Monoclinic Ru3Cu2Al5 from first principles

Ru3Cu2Al5 was built from Ru3Ni2Al5 (P2/m; itself made from RuAl by substitution) by replacing Ni by Cu.

We optimised the atoms and lattice with plane-wave r2SCAN in VASP, keeping the symmetry. For comparison we relaxed it with PBEsol (VASP) and the machine-learned potential PET-OMat-S.

Computing times, on virtual CPUs of a shared Intel Xeon server
Method | k-points | One run
r2SCAN (VASP) | 5×10×5 | 2.9 min on 8 CPUs
PBEsol (VASP) | 5×10×5 | 3.3 min on 1 CPU
r2SCAN+rVV10 (VASP) | 5×10×5 | 8 min on 2 CPUs
PET-OMat-S | n/a | under 1 s on 1 CPU
One run is the wall time to compute the 10-atom cell from scratch, at fixed geometry with those k-points, plus any analysis of its bands, orbitals and charges, which differs between methods.

The density of states is a broadened average over interpolated bands, and can be 20% or more from the value at the Fermi level itself.

data_Ru3Cu2Al5
_symmetry_space_group_name_H-M 'P2/m'
_symmetry_Int_Tables_number 10
_cell_length_a 6.49
_cell_length_b 3.049
_cell_length_c 6.643
_cell_angle_alpha 90
_cell_angle_beta 92.53
_cell_angle_gamma 90
loop_
_atom_site_label
_atom_site_fract_x
_atom_site_fract_y
_atom_site_fract_z
Al1 0 0 0
Al2 0.4146 0 0.1939
Al3 0.2032 0 0.6006
Cu1 0.1087 0.5 0.2968
Ru1 0.7159 0.5 0.0986
Ru2 0.5 0.5 0.5

Property | Method and value
Formation energy (eV/atom) | r2SCAN gives −0.638, PBEsol gives −0.565, PET-OMat-S gives −0.567
Volume per atom (Å³) | r2SCAN gives 13.13, PBEsol gives 13.07, PET-OMat-S gives 13.42
Bulk modulus (GPa) | PET-OMat-S gives 162
Density of states within 0.4 eV of E_F (states/eV per atom) | r2SCAN gives 0.27, PBEsol gives 0.29

It has no band gap in r2SCAN.

At 0 K, PET-OMat-S finds no imaginary vibration in a supercell of 20 atoms.